Relaxed structures: WMo2Si6

Films of WMo2Si6 were cut with (001) or (010) faces. Each has the bulk's composition, and bare surfaces. Indices refer to the conventional cell of the ordered crystal (Fmmm). On the tetragonal axes of the simpler crystal in which Mo and W aren't told apart, (001) is of the type {110} and (010) is of the type {001}. The in-plane lattice was held at the bulk's, and all atoms relaxed.

The (010) surface of WMo2Si6 (Fmmm), 7.8 Å film, relaxed in r2SCAN:
18
Lattice="4.5338 0 0 -2.2669 6.7986 0 0 0 19.491" pbc="T T F"
Si 2.267 0 6.617
Si 0 2.274 6.615
Si 2.267 4.525 6.615
W 0 0 7.816
Mo 2.267 2.272 7.831
Mo 0 4.526 7.831
Si 2.267 0 9.12
Si 0 2.269 9.119
Si 2.267 4.529 9.119
Si 0 0 10.371
Si 2.267 2.269 10.372
Si 0 4.529 10.372
W 2.267 0 11.675
Mo 0 2.272 11.66
Mo 2.267 4.526 11.66
Si 0 0 12.875
Si 2.267 2.274 12.876
Si 0 4.525 12.876

The (010) surface of WMo2Si6 (Fmmm), 7.8 Å film, relaxed in PBEsol:
18
Lattice="4.5184 0 0 -2.2592 6.7769 0 0 0 19.491" pbc="T T F"
Si 2.259 0 6.603
Si 0 2.269 6.606
Si 2.259 4.508 6.606
W 0 0 7.811
Mo 2.259 2.265 7.829
Mo 0 4.512 7.829
Si 2.259 0 9.116
Si 0 2.263 9.116
Si 2.259 4.514 9.116
Si 0 0 10.375
Si 2.259 2.263 10.375
Si 0 4.514 10.375
W 2.259 0 11.68
Mo 0 2.265 11.662
Mo 2.259 4.512 11.662
Si 0 0 12.888
Si 2.259 2.269 12.885
Si 0 4.508 12.885

The (010) surface of WMo2Si6 (Fmmm), 7.8 Å film, relaxed in r2SCAN+SOC:
18
Lattice="4.5336 0 0 -2.2668 6.7988 0 0 0 19.491" pbc="T T F"
Si 2.267 0 6.612
Si 0 2.273 6.613
Si 2.267 4.526 6.613
W 0 0 7.815
Mo 2.267 2.272 7.831
Mo 0 4.527 7.831
Si 2.267 0 9.119
Si 0 2.27 9.118
Si 2.267 4.529 9.118
Si 0 0 10.372
Si 2.267 2.27 10.373
Si 0 4.529 10.373
W 2.267 0 11.676
Mo 0 2.272 11.66
Mo 2.267 4.527 11.66
Si 0 0 12.879
Si 2.267 2.273 12.878
Si 0 4.526 12.878
